Relaxed structures: C4Cl4S3

In C4Cl4S3, every Cl atom was replaced by F, Br or I. Each began in the structure of C4Cl4S3, and the atoms and the lattice relaxed within its symmetry.

C4Cl4S3 (P-1), relaxed in rVV10 (our DFT code):
{"group": "P-1", "cell": {"a": 7.493, "b": 7.814, "c": 8.521, "alpha": 108.5, "beta": 104.02, "gamma": 97.7}, "sites": [["C", "2i", 0.221, 0.9176, 0.8743], ["C", "2i", 0.2711, 0.029, 0.1923], ["C", "2i", 0.3085, 0.1044, 0.9537], ["C", "2i", 0.3378, 0.1695, 0.1402], ["Cl", "2i", 0.1432, 0.3457, 0.771], ["Cl", "2i", 0.1617, 0.7831, 0.6591], ["Cl", "2i", 0.2367, 0.5375, 0.2714], ["Cl", "2i", 0.2772, 0.0447, 0.3979], ["S", "2i", 0.174, 0.8169, 0.0199], ["S", "2i", 0.384, 0.2417, 0.8454], ["S", "2i", 0.4547, 0.391, 0.2878]]}

C4Cl4S3 (P-1), relaxed in optPBE-vdW (VASP):
{"group": "P-1", "cell": {"a": 7.689, "b": 7.94, "c": 8.666, "alpha": 108.77, "beta": 103.7, "gamma": 97.59}, "sites": [["C", "2i", 0.2217, 0.9216, 0.8766], ["C", "2i", 0.2724, 0.0311, 0.1897], ["C", "2i", 0.3079, 0.1055, 0.9548], ["C", "2i", 0.3373, 0.1697, 0.1388], ["Cl", "2i", 0.1472, 0.3383, 0.7719], ["Cl", "2i", 0.1613, 0.7897, 0.6649], ["Cl", "2i", 0.2388, 0.5306, 0.2704], ["Cl", "2i", 0.2795, 0.0451, 0.3914], ["S", "2i", 0.1763, 0.8234, 0.0198], ["S", "2i", 0.3812, 0.2395, 0.848], ["S", "2i", 0.4506, 0.3878, 0.2836]]}

C4Cl4S3 (P-1), relaxed in PBEsol+D3(BJ) (SIESTA):
{"group": "P-1", "cell": {"a": 7.154, "b": 7.661, "c": 8.428, "alpha": 108.86, "beta": 104.36, "gamma": 98.09}, "sites": [["C", "2i", 0.2204, 0.9084, 0.872], ["C", "2i", 0.271, 0.0259, 0.1955], ["C", "2i", 0.3137, 0.104, 0.9532], ["C", "2i", 0.3432, 0.1727, 0.1435], ["Cl", "2i", 0.1407, 0.3501, 0.7754], ["Cl", "2i", 0.1606, 0.7691, 0.6539], ["Cl", "2i", 0.2393, 0.5473, 0.276], ["Cl", "2i", 0.2761, 0.0462, 0.404], ["S", "2i", 0.171, 0.8064, 0.0196], ["S", "2i", 0.3936, 0.2443, 0.8449], ["S", "2i", 0.4669, 0.3993, 0.296]]}

C4F4S3 (P-1), unstable to distortion according to a learned potential, relaxed in rVV10 (our DFT code):
{"group": "P-1", "cell": {"a": 6.896, "b": 7.359, "c": 7.362, "alpha": 109.03, "beta": 97.96, "gamma": 96.96}, "sites": [["C", "2i", 0.0699, 0.7239, 0.7933], ["C", "2i", 0.0708, 0.2664, 0.9319], ["C", "2i", 0.1066, 0.31, 0.1449], ["C", "2i", 0.1297, 0.795, 0.1457], ["F", "2i", 0.0923, 0.7025, 0.6118], ["F", "2i", 0.2164, 0.845, 0.3322], ["F", "2i", 0.3347, 0.0887, 0.7401], ["F", "2i", 0.4381, 0.2149, 0.2933], ["S", "2i", 0.2466, 0.3033, 0.7953], ["S", "2i", 0.2826, 0.8021, 0.977], ["S", "2i", 0.3293, 0.4142, 0.3061]]}

C4F4S3 (P-1), unstable to distortion according to a learned potential, relaxed in PBEsol+D3(BJ) (SIESTA):
{"group": "P-1", "cell": {"a": 6.765, "b": 6.95, "c": 7.331, "alpha": 107.06, "beta": 99.81, "gamma": 97.32}, "sites": [["C", "2i", 0.0686, 0.7245, 0.7937], ["C", "2i", 0.0751, 0.2739, 0.9326], ["C", "2i", 0.1154, 0.3108, 0.1462], ["C", "2i", 0.1356, 0.7864, 0.147], ["F", "2i", 0.0881, 0.7077, 0.6133], ["F", "2i", 0.2279, 0.8305, 0.3336], ["F", "2i", 0.3326, 0.0956, 0.7292], ["F", "2i", 0.4602, 0.2122, 0.2977], ["S", "2i", 0.2544, 0.3266, 0.8027], ["S", "2i", 0.2897, 0.7977, 0.9799], ["S", "2i", 0.3448, 0.4206, 0.3104]]}

C4Br4S3 (P-1), relaxed in rVV10 (our DFT code):
{"group": "P-1", "cell": {"a": 7.676, "b": 8.166, "c": 8.836, "alpha": 109.93, "beta": 103.73, "gamma": 97.76}, "sites": [["Br", "2i", 0.1512, 0.36, 0.7838], ["Br", "2i", 0.1736, 0.7764, 0.6532], ["Br", "2i", 0.2355, 0.5547, 0.2657], ["Br", "2i", 0.2762, 0.0642, 0.4106], ["C", "2i", 0.2267, 0.9267, 0.8823], ["C", "2i", 0.2691, 0.0427, 0.1905], ["C", "2i", 0.3129, 0.1078, 0.9599], ["C", "2i", 0.3379, 0.1758, 0.1414], ["S", "2i", 0.1756, 0.8357, 0.0225], ["S", "2i", 0.3938, 0.2348, 0.8566], ["S", "2i", 0.4561, 0.3902, 0.286]]}

C4Br4S3 (P-1), relaxed in PBEsol+D3(BJ) (SIESTA):
{"group": "P-1", "cell": {"a": 7.238, "b": 8.051, "c": 8.656, "alpha": 110.48, "beta": 103.0, "gamma": 98.21}, "sites": [["Br", "2i", 0.1509, 0.3633, 0.7893], ["Br", "2i", 0.1692, 0.7628, 0.6459], ["Br", "2i", 0.2372, 0.5583, 0.2674], ["Br", "2i", 0.2734, 0.0592, 0.4186], ["C", "2i", 0.2211, 0.9144, 0.8782], ["C", "2i", 0.265, 0.0342, 0.1948], ["C", "2i", 0.3147, 0.1026, 0.9584], ["C", "2i", 0.3403, 0.1729, 0.1451], ["S", "2i", 0.1669, 0.822, 0.0218], ["S", "2i", 0.4028, 0.2313, 0.8538], ["S", "2i", 0.4663, 0.3904, 0.2952]]}

C4I4S3 (P-1), relaxed in PBEsol+D3(BJ) (SIESTA):
{"group": "P-1", "cell": {"a": 7.41, "b": 8.524, "c": 9.148, "alpha": 111.9, "beta": 101.25, "gamma": 98.82}, "sites": [["C", "2i", 0.2214, 0.9226, 0.8883], ["C", "2i", 0.2594, 0.038, 0.1899], ["C", "2i", 0.3218, 0.1007, 0.9685], ["C", "2i", 0.3433, 0.1683, 0.1459], ["I", "2i", 0.1653, 0.368, 0.805], ["I", "2i", 0.1803, 0.762, 0.6423], ["I", "2i", 0.2392, 0.5632, 0.2669], ["I", "2i", 0.269, 0.0688, 0.4263], ["S", "2i", 0.1568, 0.8379, 0.0219], ["S", "2i", 0.4206, 0.2192, 0.8712], ["S", "2i", 0.4734, 0.3745, 0.2922]]}

C4Br4S3 (P-1), held on the lattice of C4Cl4S3, relaxed in rVV10 (our DFT code):
{"group": "P-1", "cell": {"a": 7.492, "b": 7.814, "c": 8.521, "alpha": 108.51, "beta": 104.02, "gamma": 97.7}, "sites": [["Br", "2i", 0.1524, 0.3674, 0.7843], ["Br", "2i", 0.1618, 0.7675, 0.6474], ["Br", "2i", 0.2355, 0.5545, 0.2707], ["Br", "2i", 0.2732, 0.061, 0.4256], ["C", "2i", 0.2185, 0.9188, 0.8817], ["C", "2i", 0.2656, 0.0348, 0.198], ["C", "2i", 0.317, 0.1024, 0.9605], ["C", "2i", 0.3443, 0.1702, 0.1461], ["S", "2i", 0.1586, 0.8254, 0.0263], ["S", "2i", 0.4022, 0.2352, 0.8538], ["S", "2i", 0.4677, 0.3892, 0.2921]]}

C4Br4S3 (P-1), held on the lattice of C4Cl4S3, relaxed in PBEsol+D3(BJ) (SIESTA):
{"group": "P-1", "cell": {"a": 7.149, "b": 7.664, "c": 8.411, "alpha": 108.75, "beta": 104.04, "gamma": 98.05}, "sites": [["Br", "2i", 0.1514, 0.3692, 0.7883], ["Br", "2i", 0.1617, 0.7571, 0.642], ["Br", "2i", 0.2357, 0.5595, 0.2723], ["Br", "2i", 0.2699, 0.0601, 0.4298], ["C", "2i", 0.215, 0.9098, 0.8779], ["C", "2i", 0.2625, 0.0292, 0.1999], ["C", "2i", 0.3222, 0.1008, 0.9594], ["C", "2i", 0.3494, 0.1707, 0.1488], ["S", "2i", 0.1504, 0.814, 0.0239], ["S", "2i", 0.414, 0.237, 0.853], ["S", "2i", 0.4796, 0.3936, 0.3005]]}
